Relaxed structures: Pd3In

A uniaxial stress strained Pd3In along [001]. Positive strain is tensile. The atoms and the rest of the lattice relaxed, so that the only stress is the imposed one.

Pd3In (Pm-3m), relaxed in TPSS (VASP):
{"group": "Pm-3m", "cell": {"a": 3.998}, "sites": [["In", "1a", 0, 0, 0], ["Pd", "3c", 0, 0.5, 0.5]]}

Pd3In (Pm-3m), relaxed in optB88-vdW (CP2K):
{"group": "Pm-3m", "cell": {"a": 4.053}, "sites": [["In", "1a", 0, 0, 0], ["Pd", "3c", 0, 0.5, 0.5]]}

Pd3In (Pm-3m), -1% uniaxial strain along [001], relaxed in r2SCAN (our DFT code):
{"group": "P4/mmm", "cell": {"a": 4.017, "c": 3.959}, "sites": [["In", "1a", 0, 0, 0], ["Pd", "1c", 0.5, 0.5, 0], ["Pd", "2e", 0, 0.5, 0.5]]}

Pd3In (Pm-3m), -1% uniaxial strain along [001], relaxed in PBEsol (VASP):
{"group": "P4/mmm", "cell": {"a": 3.989, "c": 3.931}, "sites": [["In", "1a", 0, 0, 0], ["Pd", "1c", 0.5, 0.5, 0], ["Pd", "2e", 0, 0.5, 0.5]]}

Pd3In (Pm-3m), -1% uniaxial strain along [001], relaxed in LDA (our DFT code):
{"group": "P4/mmm", "cell": {"a": 3.949, "c": 3.892}, "sites": [["In", "1a", 0, 0, 0], ["Pd", "1c", 0.5, 0.5, 0], ["Pd", "2e", 0, 0.5, 0.5]]}

Pd3In (Pm-3m), -1% uniaxial strain along [001], relaxed in mBEEF (VASP):
{"group": "P4/mmm", "cell": {"a": 4.003, "c": 3.944}, "sites": [["In", "1a", 0, 0, 0], ["Pd", "1c", 0.5, 0.5, 0], ["Pd", "2e", 0, 0.5, 0.5]]}

Pd3In (Pm-3m), -1% uniaxial strain along [001], relaxed in TPSS (VASP):
{"group": "P4/mmm", "cell": {"a": 4.017, "c": 3.959}, "sites": [["In", "1a", 0, 0, 0], ["Pd", "1c", 0.5, 0.5, 0], ["Pd", "2e", 0, 0.5, 0.5]]}

Pd3In (Pm-3m), -1% uniaxial strain along [001], relaxed in HSE06 (our DFT code):
{"group": "P4/mmm", "cell": {"a": 4.022, "c": 3.963}, "sites": [["In", "1a", 0, 0, 0], ["Pd", "1c", 0.5, 0.5, 0], ["Pd", "2e", 0, 0.5, 0.5]]}

Pd3In (Pm-3m), +1% uniaxial strain along [001], relaxed in r2SCAN (our DFT code):
{"group": "P4/mmm", "cell": {"a": 3.981, "c": 4.039}, "sites": [["In", "1a", 0, 0, 0], ["Pd", "1c", 0.5, 0.5, 0], ["Pd", "2e", 0, 0.5, 0.5]]}

Pd3In (Pm-3m), +1% uniaxial strain along [001], relaxed in PBEsol (VASP):
{"group": "P4/mmm", "cell": {"a": 3.953, "c": 4.01}, "sites": [["In", "1a", 0, 0, 0], ["Pd", "1c", 0.5, 0.5, 0], ["Pd", "2e", 0, 0.5, 0.5]]}

Pd3In (Pm-3m), +1% uniaxial strain along [001], relaxed in LDA (our DFT code):
{"group": "P4/mmm", "cell": {"a": 3.914, "c": 3.97}, "sites": [["In", "1a", 0, 0, 0], ["Pd", "1c", 0.5, 0.5, 0], ["Pd", "2e", 0, 0.5, 0.5]]}

Pd3In (Pm-3m), +1% uniaxial strain along [001], relaxed in mBEEF (VASP):
{"group": "P4/mmm", "cell": {"a": 3.966, "c": 4.024}, "sites": [["In", "1a", 0, 0, 0], ["Pd", "1c", 0.5, 0.5, 0], ["Pd", "2e", 0, 0.5, 0.5]]}

Pd3In (Pm-3m), +1% uniaxial strain along [001], relaxed in TPSS (VASP):
{"group": "P4/mmm", "cell": {"a": 3.981, "c": 4.039}, "sites": [["In", "1a", 0, 0, 0], ["Pd", "1c", 0.5, 0.5, 0], ["Pd", "2e", 0, 0.5, 0.5]]}

Pd3In (Pm-3m), +1% uniaxial strain along [001], relaxed in HSE06 (our DFT code):
{"group": "P4/mmm", "cell": {"a": 3.985, "c": 4.044}, "sites": [["In", "1a", 0, 0, 0], ["Pd", "1c", 0.5, 0.5, 0], ["Pd", "2e", 0, 0.5, 0.5]]}

Pd3In (Pm-3m), +2% uniaxial strain along [001], relaxed in r2SCAN (our DFT code):
{"group": "P4/mmm", "cell": {"a": 3.964, "c": 4.079}, "sites": [["In", "1a", 0, 0, 0], ["Pd", "1c", 0.5, 0.5, 0], ["Pd", "2e", 0, 0.5, 0.5]]}

Pd3In (Pm-3m), +2% uniaxial strain along [001], relaxed in PBEsol (VASP):
{"group": "P4/mmm", "cell": {"a": 3.937, "c": 4.05}, "sites": [["In", "1a", 0, 0, 0], ["Pd", "1c", 0.5, 0.5, 0], ["Pd", "2e", 0, 0.5, 0.5]]}

Pd3In (Pm-3m), +2% uniaxial strain along [001], relaxed in LDA (our DFT code):
{"group": "P4/mmm", "cell": {"a": 3.898, "c": 4.01}, "sites": [["In", "1a", 0, 0, 0], ["Pd", "1c", 0.5, 0.5, 0], ["Pd", "2e", 0, 0.5, 0.5]]}

Pd3In (Pm-3m), +2% uniaxial strain along [001], relaxed in mBEEF (VASP):
{"group": "P4/mmm", "cell": {"a": 3.947, "c": 4.063}, "sites": [["In", "1a", 0, 0, 0], ["Pd", "1c", 0.5, 0.5, 0], ["Pd", "2e", 0, 0.5, 0.5]]}

Pd3In (Pm-3m), +2% uniaxial strain along [001], relaxed in TPSS (VASP):
{"group": "P4/mmm", "cell": {"a": 3.964, "c": 4.079}, "sites": [["In", "1a", 0, 0, 0], ["Pd", "1c", 0.5, 0.5, 0], ["Pd", "2e", 0, 0.5, 0.5]]}

Pd3In (Pm-3m), +2% uniaxial strain along [001], relaxed in HSE06 (our DFT code):
{"group": "P4/mmm", "cell": {"a": 3.968, "c": 4.084}, "sites": [["In", "1a", 0, 0, 0], ["Pd", "1c", 0.5, 0.5, 0], ["Pd", "2e", 0, 0.5, 0.5]]}

Pd3In (Pm-3m), +2% uniaxial strain along [001], relaxed in optB88-vdW (CP2K):
{"group": "P4/mmm", "cell": {"a": 4.018, "c": 4.134}, "sites": [["In", "1a", 0, 0, 0], ["Pd", "1c", 0.5, 0.5, 0], ["Pd", "2e", 0, 0.5, 0.5]]}

Pd3In (Pm-3m), +2% uniaxial strain along [001], other dimensions held, relaxed in r2SCAN (our DFT code):
{"group": "P4/mmm", "cell": {"a": 3.999, "c": 4.079}, "sites": [["In", "1a", 0, 0, 0], ["Pd", "1c", 0.5, 0.5, 0], ["Pd", "2e", 0, 0.5, 0.5]]}

Pd3In (Pm-3m), +2% uniaxial strain along [001], other dimensions held, relaxed in PBEsol (VASP):
{"group": "P4/mmm", "cell": {"a": 3.971, "c": 4.05}, "sites": [["In", "1a", 0, 0, 0], ["Pd", "1c", 0.5, 0.5, 0], ["Pd", "2e", 0, 0.5, 0.5]]}

Pd3In (Pm-3m), +2% uniaxial strain along [001], other dimensions held, relaxed in LDA (our DFT code):
{"group": "P4/mmm", "cell": {"a": 3.931, "c": 4.01}, "sites": [["In", "1a", 0, 0, 0], ["Pd", "1c", 0.5, 0.5, 0], ["Pd", "2e", 0, 0.5, 0.5]]}

Pd3In (Pm-3m), +2% uniaxial strain along [001], other dimensions held, relaxed in mBEEF (VASP):
{"group": "P4/mmm", "cell": {"a": 3.984, "c": 4.063}, "sites": [["In", "1a", 0, 0, 0], ["Pd", "1c", 0.5, 0.5, 0], ["Pd", "2e", 0, 0.5, 0.5]]}

Pd3In (Pm-3m), +2% uniaxial strain along [001], other dimensions held, relaxed in TPSS (VASP):
{"group": "P4/mmm", "cell": {"a": 3.999, "c": 4.079}, "sites": [["In", "1a", 0, 0, 0], ["Pd", "1c", 0.5, 0.5, 0], ["Pd", "2e", 0, 0.5, 0.5]]}

Pd3In (Pm-3m), +2% uniaxial strain along [001], other dimensions held, relaxed in HSE06 (our DFT code):
{"group": "P4/mmm", "cell": {"a": 4.004, "c": 4.084}, "sites": [["In", "1a", 0, 0, 0], ["Pd", "1c", 0.5, 0.5, 0], ["Pd", "2e", 0, 0.5, 0.5]]}
